Relaxed structures: ZrTaSi2

Hydrostatic pressure was applied to ZrTaSi2. The atoms and the lattice relaxed at each pressure.

ZrTaSi2 (Pmmm), at 4 GPa, relaxed in PBE (VASP):
{"group": "Pmmm", "cell": {"a": 3.716, "b": 3.786, "c": 4.692}, "sites": [["Si", "1f", 0.5, 0.5, 0], ["Si", "1g", 0, 0.5, 0.5], ["Ta", "1d", 0.5, 0, 0.5], ["Zr", "1a", 0, 0, 0]]}

ZrTaSi2 (Pmmm), at 8 GPa, relaxed in PBE (VASP):
{"group": "Pmmm", "cell": {"a": 3.696, "b": 3.767, "c": 4.624}, "sites": [["Si", "1f", 0.5, 0.5, 0], ["Si", "1g", 0, 0.5, 0.5], ["Ta", "1d", 0.5, 0, 0.5], ["Zr", "1a", 0, 0, 0]]}

ZrTaSi2 (Pmmm), at 12 GPa, relaxed in PBE (VASP):
{"group": "Pmmm", "cell": {"a": 3.679, "b": 3.75, "c": 4.558}, "sites": [["Si", "1f", 0.5, 0.5, 0], ["Si", "1g", 0, 0.5, 0.5], ["Ta", "1d", 0.5, 0, 0.5], ["Zr", "1a", 0, 0, 0]]}

ZrTaSi2 (Pmmm), at 16 GPa, relaxed in PBE (VASP):
{"group": "Pmmm", "cell": {"a": 3.662, "b": 3.734, "c": 4.505}, "sites": [["Si", "1f", 0.5, 0.5, 0], ["Si", "1g", 0, 0.5, 0.5], ["Ta", "1d", 0.5, 0, 0.5], ["Zr", "1a", 0, 0, 0]]}
